Relaxed structures: Co2P

In Co2P, one Co atom in 18 (4-fold site) was replaced by Ni, Zn or Au. All runs used one cell of 27 atoms, in which the atoms and the lattice relaxed.

Co2P (P-62m), spin-polarized, relaxed in PBEsol:
{"group": "P-62m", "cell": {"a": 5.656, "c": 3.359}, "sites": [["Co", "3f", 0, 0.7416, 0], ["Co", "3g", 0, 0.3986, 0.5], ["P", "1b", 0, 0, 0.5], ["P", "2c", "1/3", "2/3", 0]]}

Ni substituting for Co (4-fold site) in Co2P (P-62m), 1 in 18, spin-polarized, relaxed in PBEsol:
27
Lattice="5.6757 0 3.3427 -2.8393 4.9096 3.3452 -2.8393 -4.9096 3.3452" pbc="T T T"
P 0.007 0 0.009
P -0.051 0 3.348
Co 2.267 0 3.302
Co -1.29 -1.875 3.363
Co -1.29 1.875 3.363
P -0.033 -3.257 4.959
P 2.845 -1.651 4.988
Co 0.747 -1.275 4.964
Co 4.193 0 4.976
Co 0.747 1.275 4.964
P 2.845 1.651 4.988
P -0.033 3.257 4.959
Co -2.145 -3.629 5.051
P -2.836 -1.624 5.114
Co -1.458 0 5.088
P -2.836 1.624 5.114
Co -2.145 3.629 5.051
Co 1.708 -2.936 6.676
Co -0.979 -2.005 6.672
Co -3.445 0 6.74
P 0.074 0 6.673
Co 2.306 0 6.688
Co -0.979 2.005 6.672
Co 1.708 2.936 6.676
Ni -1.476 0 8.331
Co 0.753 -1.251 8.376
Co 0.753 1.251 8.376

Zn substituting for Co (4-fold site) in Co2P (P-62m), 1 in 18, spin-polarized, relaxed in PBEsol:
27
Lattice="5.7526 0 3.2868 -2.8833 4.9779 3.2988 -2.8833 -4.9779 3.2988" pbc="T T T"
P 0.037 0 0.058
Co 2.348 0 3.172
Co -1.334 -1.831 3.349
P -0.074 0 3.294
Co -1.334 1.831 3.349
P -0.153 -3.19 4.828
Co 0.807 -1.277 4.847
Co 0.807 1.277 4.847
P -0.153 3.19 4.828
Co 4.226 0 4.877
Co -2.246 -3.629 5.003
P 2.907 -1.693 4.95
P 2.907 1.693 4.95
Co -2.246 3.629 5.003
P -2.864 -1.605 5.084
Co -1.444 0 5.131
P -2.864 1.605 5.084
Co 1.536 -3.13 6.456
P 0.252 0 6.535
Co 1.536 3.13 6.456
Co -0.926 -2.027 6.599
Co 2.42 0 6.624
Co -0.926 2.027 6.599
Co -3.511 0 6.748
Zn -1.492 0 8.086
Co 0.79 -1.266 8.285
Co 0.79 1.266 8.285

Au substituting for Co (4-fold site) in Co2P (P-62m), 1 in 18, spin-polarized, relaxed in PBEsol:
27
Lattice="5.9495 0 3.3532 -2.9664 4.8503 3.3395 -2.9664 -4.8503 3.3395" pbc="T T T"
P 0.08 0 0.09
Co 0.654 -1.296 1.805
Co 0.654 1.296 1.805
Co 2.293 0 3.308
Co -1.389 -1.846 3.378
P -0.162 0 3.37
Co -1.389 1.846 3.378
P -0.238 -3.122 4.851
Co 0.801 -1.285 4.89
Co 4.388 0 4.905
Co 0.801 1.285 4.89
P -0.238 3.122 4.851
P 2.985 -1.604 4.971
P 2.985 1.604 4.971
P -2.995 -1.544 5.111
P -2.995 1.544 5.111
Co -1.512 0 5.183
Co -0.823 -2.075 6.649
P 0.227 0 6.602
Co -0.823 2.075 6.649
Co 2.023 -2.744 6.724
Co 2.427 0 6.688
Co 2.023 2.744 6.724
Co -3.666 0 6.776
Au -1.589 0 8.346
Co 0.826 -1.234 8.381
Co 0.826 1.234 8.381
